Orthorhombic HfSn3Se8 from first principles

This crystal was modelled from HfZr3O8 (Pmmm; itself made from ZrO2 by substitution) by replacing Zr by Sn, then replacing O by Se.

Method
PBEsol: plane-wave DFT (VASP), gave the structure
SevenNet-l3i5: machine-learned potential, relaxed for itself

Computing times, on virtual CPUs of a shared server
Method | k-points | One run
PBEsol (VASP) | 7×5×4 | 5.2 min on 2 CPUs
SevenNet-l3i5 | n/a | under 1 s on 1 CPU
One run is the wall time to compute the 12-atom cell from scratch, at fixed geometry with those k-points, plus any analysis of its bands, orbitals and charges, which differs between methods.

The cell's proportions changed by 32% as it relaxed. A machine-learned potential finds that this structure, once disturbed, distorts and gains at least 79 meV per atom. The density of states is a broadened average over interpolated bands, and can be 20% or more from the value at the Fermi level itself.

Structure
The crystal is orthorhombic (Pmmm). Its primitive cell in extended XYZ format, in Å:
12
Lattice="5.2005 0 0 0 5.647 0 0 0 10.3077" pbc="T T T"
Se 2.6 4.218 7.473
Se 2.6 1.429 7.473
Se 0 1.503 5.154
Se 0 4.144 5.154
Se 2.6 4.218 2.834
Se 2.6 1.429 2.834
Se 0 1.426 0
Se 0 4.221 0
Sn 0 0 7.737
Sn 0 0 2.571
Sn 2.6 2.823 0
Hf 2.6 2.823 5.154

Properties
Method | Formation energy (eV/atom) | Volume per atom (Å³) | Bulk modulus (GPa) | Density of states within 0.4 eV of E_F (states/eV per atom)
PBEsol | −0.379 | 25.23 | n/a | 0.32
SevenNet-l3i5 | −0.388 | 26.90 | 46 | n/a

It has no band gap in PBEsol, and the states at the Fermi level are mainly Se p. With 10×7×5 k-points in place of 7×5×4, PBEsol gives a density of states within 0.4 eV of E_F of 0.35 states/eV per atom.

Stability
At 0 K, SevenNet-l3i5 finds a vibration that is very soft or unstable.